Tetragonal Sc2CrCu9 from first principles

This crystal was built from Sc2CrPt9 (P4/mmm) by replacing Pt by Ni, then replacing Ni by Cu.

Method
We optimised the atoms and lattice with plane-wave PBEsol in VASP, keeping the symmetry. We then ran r2SCAN (Quantum ESPRESSO) and mBEEF (VASP) on the result. For comparison we relaxed it with the machine-learned potential PET-OMat-S.

Computing times, on virtual CPUs of a shared Intel Xeon server
Method | k-points | One run
PBEsol (VASP) | 9×9×3 | not given
r2SCAN (Quantum ESPRESSO) | 9×9×3 | 17 min on 16 CPUs
mBEEF (VASP) | 9×9×3 | not given
PET-OMat-S | n/a | under 1 s on 1 CPU
PBEsol+DMFT (w2dynamics) | 10×10×4 | not given
One run is the wall time to compute the 12-atom cell from scratch, at fixed geometry with those k-points, plus any analysis of its bands, orbitals and charges, which differs between methods. DMFT's k-points and times are for primitive cells, which can have fewer atoms, and one run covers its bands and all the iterations of its loop.

mBEEF is a meta-GGA that was fitted to molecules, solids and adsorption together. The density of states is a broadened average over interpolated bands, and can be 20% or more from the value at the Fermi level itself. The spins were started parallel, and another order may lie lower.

Structure
Tetragonal, P4/mmm (No. 123), with a = 3.787 Å, c = 11.238 Å
Sc 2g (0, 0, 0.3266)
Cr 1a (0, 0, 0)
Cu 1c (1/2, 1/2, 0), 2e (0, 1/2, 1/2), 2h (1/2, 1/2, 0.3288), 4i (0, 1/2, 0.1565)

Properties
Formation energy (eV/atom): PBEsol gives 0.081, PET-OMat-S gives 0.048
Spin moment per atom (μB): PBEsol gives 0.36, r2SCAN gives 0.38, mBEEF gives 0.38
Volume per atom (Å³): PBEsol gives 13.43, PET-OMat-S gives 13.93
Bulk modulus (GPa): PET-OMat-S gives 100
Density of states within 0.4 eV of E_F (states/eV per atom): PBEsol gives 0.66, r2SCAN gives 0.53, mBEEF gives 0.54

It has no band gap in PBEsol. Dynamical mean-field theory (PBEsol+DMFT in w2dynamics; U = 4.5 eV and J = 0.7 eV on Cr d) describes the paramagnet at 600 K. Such results depend on U and J. The paramagnet is a metal whose carriers scatter off the localised d electrons of Cr, so no mass enhancement is given. It has unscreened d moments of up to 4.2 μB.

Stability
At 0 K, PET-OMat-S finds it unstable, with imaginary vibration in a supercell of 48 atoms (down to 37i cm⁻¹). In PBEsol it is unstable against its elements.